Relaxed structures: La2Au

Films of La2Au with (001) faces were cut to different thicknesses. Each has the bulk's composition, and bare surfaces. The in-plane lattice was held at the bulk's, and all atoms relaxed.

The (001) surface of La2Au (Pnma), 4.7 Å film, relaxed in r2SCAN:
6
Lattice="7.4568 0 0 0 5.1851 0 0 0 16.3615" pbc="T T F"
La 0.686 1.296 6.82
La 4.406 3.889 6.814
Au 5.592 1.296 8.174
Au 1.865 3.889 8.188
La 3.051 1.296 9.547
La 6.771 3.889 9.541

The (001) surface of La2Au (Pnma), 4.7 Å film, relaxed in PBEsol:
6
Lattice="7.2531 0 0 0 5.1003 0 0 0 16.3615" pbc="T T F"
La 0.716 1.275 6.813
La 4.34 3.825 6.811
Au 5.439 1.275 8.178
Au 1.814 3.825 8.183
La 6.537 3.825 9.549
La 2.913 1.275 9.551

The (001) surface of La2Au (Pnma), 9.4 Å film, relaxed in r2SCAN:
12
Lattice="7.4568 0 0 0 5.1851 0 0 0 21.0505" pbc="T T F"
La 4.064 3.889 6.575
La 0.954 1.296 7.174
Au 5.509 1.296 7.618
Au 1.965 3.889 8.747
La 6.365 3.889 9.174
La 3.513 1.296 9.807
La 7.241 1.296 11.244
La 2.637 3.889 11.876
Au 5.693 3.889 12.303
Au 1.781 1.296 13.432
La 4.682 1.296 13.876
La 0.336 3.889 14.476

The (001) surface of La2Au (Pnma), 9.4 Å film, relaxed in PBEsol:
12
Lattice="7.2531 0 0 0 5.1003 0 0 0 21.0505" pbc="T T F"
La 3.922 3.825 6.611
La 0.992 1.275 7.193
Au 5.339 1.275 7.607
Au 1.912 3.825 8.813
La 6.168 3.825 9.149
La 3.427 1.275 9.869
La 7.054 1.275 11.181
La 2.541 3.825 11.901
Au 5.538 3.825 12.237
Au 1.712 1.275 13.444
La 4.618 1.275 13.857
La 0.296 3.825 14.439

The (001) surface of La2Au (Pnma), 14.1 Å film, relaxed in r2SCAN:
18
Lattice="7.4568 0 0 0 5.1851 0 0 0 25.7396" pbc="T T F"
La 4.104 3.889 6.566
La 1.03 1.296 7.191
Au 5.551 1.296 7.59
Au 2.031 3.889 8.772
La 6.42 3.889 9.145
La 3.603 1.296 9.824
La 7.376 1.296 11.229
La 2.604 3.889 11.935
Au 5.616 3.889 12.12
Au 1.841 1.296 13.62
La 4.853 1.296 13.804
La 0.081 3.889 14.511
La 3.854 3.889 15.916
La 1.037 1.296 16.594
Au 5.426 1.296 16.967
Au 1.906 3.889 18.15
La 6.427 3.889 18.549
La 3.353 1.296 19.174

The (001) surface of La2Au (Pnma), 14.1 Å film, relaxed in PBEsol:
18
Lattice="7.2531 0 0 0 5.1003 0 0 0 25.7396" pbc="T T F"
La 3.969 3.825 6.627
La 1.052 1.275 7.249
Au 5.371 1.275 7.624
Au 1.977 3.825 8.853
La 6.217 3.825 9.162
La 3.498 1.275 9.922
La 7.168 1.275 11.188
La 2.485 3.825 11.966
Au 5.474 3.825 12.127
Au 1.779 1.275 13.613
La 4.768 1.275 13.773
La 0.085 3.825 14.551
La 3.755 3.825 15.818
La 1.036 1.275 16.578
Au 5.276 1.275 16.887
Au 1.882 3.825 18.116
La 6.201 3.825 18.491
La 3.284 1.275 19.113

The (001) surface of La2Au (Pnma), 18.8 Å film, relaxed in r2SCAN:
24
Lattice="7.4568 0 0 0 5.1851 0 0 0 30.4287" pbc="T T F"
La 4.067 3.889 6.528
La 1.004 1.296 7.171
Au 5.519 1.296 7.55
Au 2.01 3.889 8.76
La 6.395 3.889 9.102
La 3.585 1.296 9.794
La 7.369 1.296 11.214
La 2.572 3.889 11.945
Au 5.605 3.889 12.066
Au 1.791 1.296 13.653
La 4.822 1.296 13.765
La 0.002 3.889 14.505
La 3.73 3.889 15.924
La 1.093 1.296 16.664
Au 5.519 1.296 16.775
Au 1.877 3.889 18.363
La 6.301 3.889 18.484
La 3.641 1.296 19.215
La 7.313 1.296 20.635
La 2.667 3.889 21.327
Au 5.738 3.889 21.669
Au 1.79 1.296 22.879
La 4.732 1.296 23.258
La 0.339 3.889 23.901

The (001) surface of La2Au (Pnma), 18.8 Å film, relaxed in PBEsol:
24
Lattice="7.2531 0 0 0 5.1003 0 0 0 30.4287" pbc="T T F"
La 3.921 3.825 6.624
La 1.025 1.275 7.263
Au 5.334 1.275 7.608
Au 1.951 3.825 8.88
La 6.187 3.825 9.143
La 3.484 1.275 9.924
La 7.165 1.275 11.203
La 2.462 3.825 12.012
Au 5.474 3.825 12.101
Au 1.741 1.275 13.668
La 4.753 1.275 13.764
La 0.022 3.825 14.575
La 3.648 3.825 15.854
La 1.127 1.275 16.665
Au 5.367 1.275 16.761
Au 1.847 3.825 18.327
La 6.088 3.825 18.417
La 3.538 1.275 19.225
La 7.11 1.275 20.504
La 2.561 3.825 21.286
Au 5.578 3.825 21.549
Au 1.708 1.275 22.821
La 4.652 1.275 23.166
La 0.295 3.825 23.805
